Relaxed structures: BaTiO3

Biaxial strain was applied to BaTiO3 in the (0001) plane. Positive strain is tensile. The atoms and the rest of the lattice relaxed, so that the only stress is the imposed one.

BaTiO3 (R3m), -3% biaxial strain in the (0001) plane, relaxed in PBE (VASP):
{"group": "R3m", "cell": {"a": 5.576, "c": 7.163}, "sites": [["Ba", "3a", 0, 0, 0.9989], ["O", "9b", 0.0031, 0.5016, 0.0145], ["Ti", "3a", 0, 0, 0.4864]]}

BaTiO3 (R3m), -1.5% biaxial strain in the (0001) plane, relaxed in PBE (VASP):
{"group": "R3m", "cell": {"a": 5.662, "c": 7.126}, "sites": [["Ba", "3a", 0, 0, 0.9981], ["O", "9b", 0.0052, 0.5026, 0.0155], ["Ti", "3a", 0, 0, 0.4842]]}

BaTiO3 (R3m), +1.5% biaxial strain in the (0001) plane, relaxed in PBE (VASP):
{"group": "R3m", "cell": {"a": 5.835, "c": 7.074}, "sites": [["Ba", "3a", 0, 0, 0.0041], ["O", "9b", 0.1719, 0.3438, 0.3156], ["Ti", "3a", 0, 0, 0.5204]]}
